Relaxed structures: SrCaAuSb

In SrCaAuSb, every Sb atom was replaced by P or As. Each began in the structure of SrCaAuSb, and the atoms and the lattice relaxed within its symmetry.

SrCaAuSb (F-43m), relaxed in N12-SX (VASP):
{"group": "F-43m", "cell": {"a": 7.695}, "sites": [["Au", "4c", 0.25, 0.25, 0.25], ["Ca", "4b", 0, 0, 0.5], ["Sb", "4d", 0.25, 0.25, 0.75], ["Sr", "4a", 0, 0, 0]]}

SrCaAuSb (F-43m), relaxed in vdW-DF-C09 (SIESTA):
{"group": "F-43m", "cell": {"a": 7.598}, "sites": [["Au", "4c", 0.25, 0.25, 0.25], ["Ca", "4b", 0, 0, 0.5], ["Sb", "4d", 0.25, 0.25, 0.75], ["Sr", "4a", 0, 0, 0]]}

SrCaAuP (F-43m), relaxed in LDA (GPAW):
{"group": "F-43m", "cell": {"a": 7.157}, "sites": [["Au", "4c", 0.25, 0.25, 0.25], ["Ca", "4b", 0, 0, 0.5], ["P", "4d", 0.25, 0.25, 0.75], ["Sr", "4a", 0, 0, 0]]}

SrCaAuP (F-43m), relaxed in N12-SX (VASP):
{"group": "F-43m", "cell": {"a": 7.323}, "sites": [["Au", "4c", 0.25, 0.25, 0.25], ["Ca", "4b", 0, 0, 0.5], ["P", "4d", 0.25, 0.25, 0.75], ["Sr", "4a", 0, 0, 0]]}

SrCaAuP (F-43m), relaxed in vdW-DF-C09 (SIESTA):
{"group": "F-43m", "cell": {"a": 7.249}, "sites": [["Au", "4c", 0.25, 0.25, 0.25], ["Ca", "4b", 0, 0, 0.5], ["P", "4d", 0.25, 0.25, 0.75], ["Sr", "4a", 0, 0, 0]]}

SrCaAuAs (F-43m), relaxed in LDA (GPAW):
{"group": "F-43m", "cell": {"a": 7.25}, "sites": [["As", "4d", 0.25, 0.25, 0.75], ["Au", "4c", 0.25, 0.25, 0.25], ["Ca", "4b", 0, 0, 0.5], ["Sr", "4a", 0, 0, 0]]}

SrCaAuAs (F-43m), relaxed in HSE06 (VASP):
{"group": "F-43m", "cell": {"a": 7.459}, "sites": [["As", "4d", 0.25, 0.25, 0.75], ["Au", "4c", 0.25, 0.25, 0.25], ["Ca", "4b", 0, 0, 0.5], ["Sr", "4a", 0, 0, 0]]}

SrCaAuAs (F-43m), relaxed in N12-SX (VASP):
{"group": "F-43m", "cell": {"a": 7.436}, "sites": [["As", "4d", 0.25, 0.25, 0.75], ["Au", "4c", 0.25, 0.25, 0.25], ["Ca", "4b", 0, 0, 0.5], ["Sr", "4a", 0, 0, 0]]}

SrCaAuAs (F-43m), relaxed in vdW-DF-C09 (SIESTA):
{"group": "F-43m", "cell": {"a": 7.35}, "sites": [["As", "4d", 0.25, 0.25, 0.75], ["Au", "4c", 0.25, 0.25, 0.25], ["Ca", "4b", 0, 0, 0.5], ["Sr", "4a", 0, 0, 0]]}

SrCaAuAs (F-43m), held on the lattice of SrCaAuSb, relaxed in r2SCAN (VASP):
{"group": "F-43m", "cell": {"a": 7.703}, "sites": [["As", "4d", 0.25, 0.25, 0.75], ["Au", "4c", 0.25, 0.25, 0.25], ["Ca", "4b", 0, 0, 0.5], ["Sr", "4a", 0, 0, 0]]}

SrCaAuAs (F-43m), held on the lattice of SrCaAuSb, relaxed in PBEsol (Quantum ESPRESSO):
{"group": "F-43m", "cell": {"a": 7.583}, "sites": [["As", "4d", 0.25, 0.25, 0.75], ["Au", "4c", 0.25, 0.25, 0.25], ["Ca", "4b", 0, 0, 0.5], ["Sr", "4a", 0, 0, 0]]}

SrCaAuAs (F-43m), held on the lattice of SrCaAuSb, relaxed in LDA (GPAW):
{"group": "F-43m", "cell": {"a": 7.489}, "sites": [["As", "4d", 0.25, 0.25, 0.75], ["Au", "4c", 0.25, 0.25, 0.25], ["Ca", "4b", 0, 0, 0.5], ["Sr", "4a", 0, 0, 0]]}

SrCaAuAs (F-43m), held on the lattice of SrCaAuSb, relaxed in HSE06 (VASP):
{"group": "F-43m", "cell": {"a": 7.726}, "sites": [["As", "4d", 0.25, 0.25, 0.75], ["Au", "4c", 0.25, 0.25, 0.25], ["Ca", "4b", 0, 0, 0.5], ["Sr", "4a", 0, 0, 0]]}

SrCaAuAs (F-43m), held on the lattice of SrCaAuSb, relaxed in N12-SX (VASP):
{"group": "F-43m", "cell": {"a": 7.695}, "sites": [["As", "4d", 0.25, 0.25, 0.75], ["Au", "4c", 0.25, 0.25, 0.25], ["Ca", "4b", 0, 0, 0.5], ["Sr", "4a", 0, 0, 0]]}

SrCaAuAs (F-43m), held on the lattice of SrCaAuSb, relaxed in vdW-DF-C09 (SIESTA):
{"group": "F-43m", "cell": {"a": 7.598}, "sites": [["As", "4d", 0.25, 0.25, 0.75], ["Au", "4c", 0.25, 0.25, 0.25], ["Ca", "4b", 0, 0, 0.5], ["Sr", "4a", 0, 0, 0]]}
